Computed properties of HfTiTa2Pt2S12 (P1)

HfTiTa2Pt2S12 was built from HfTaPtS6 (Cm; itself made from PtS2 by substitution) by replacing 50% of the Hf by Ti in an ordered pattern.

We optimised the atoms and lattice with plane-wave r2SCAN+D3(BJ) in VASP.

Computing times, on virtual CPUs of a shared Intel Xeon server
Method | k-points | One run
r2SCAN+D3(BJ) (VASP) | 5×5×4 | not given
r2SCAN+D3(BJ) (GPAW) | 5×5×4 | 16 min on 8 CPUs
One run is the wall time to compute the 18-atom cell from scratch, at fixed geometry with those k-points, plus any analysis of its bands, orbitals and charges, which differs between methods.

The formation energy's elemental references include the S8 molecule. The density of states is a broadened average over interpolated bands, and can be 20% or more from the value at the Fermi level itself. The k-mesh alone changes the proportions of a cell here by 2.4%, so axial ratios and single lattice constants are uncertain by about that much.

The crystal is triclinic (P1). Its primitive cell in POSCAR format:
HfTiTa2Pt2S12
1.0
-6.5376 1.7418 0.1057
0.0008 6.97 0.0027
2.1245 -3.4878 -7.9005
S Ti Hf Ta Pt
12 1 1 2 2
Direct
0.6181 0.039 0.8654
0.6166 0.5183 0.8638
0.371 0.9769 0.1379
0.3674 0.4758 0.1389
0.9565 0.8511 0.1834
0.9544 0.3513 0.1789
0.7212 0.8037 0.4622
0.7221 0.2984 0.4616
0.2636 0.1976 0.5288
0.2765 0.699 0.5371
0.0342 0.1418 0.8032
0.076 0.6378 0.814
0.6512 0.1668 0.6552
0.6921 0.6723 0.687
0.3416 0.8381 0.3475
0.3447 0.3394 0.3513
0.9974 0.9964 0.9924
0.9955 0.4963 0.9913

Its r2SCAN+D3(BJ) energy of mixing from HfTaPtS6 and TiTaPtS6 in the Cm structure is −5 meV/atom.

Formation energy (eV/atom): r2SCAN+D3(BJ) gives −1.100
Volume per atom (Å³): r2SCAN+D3(BJ) gives 19.91
Density of states within 0.4 eV of E_F (states/eV per atom): r2SCAN+D3(BJ) gives 0.36

It has no band gap in r2SCAN+D3(BJ), and the states at the Fermi level are mainly Ta d and Ti d.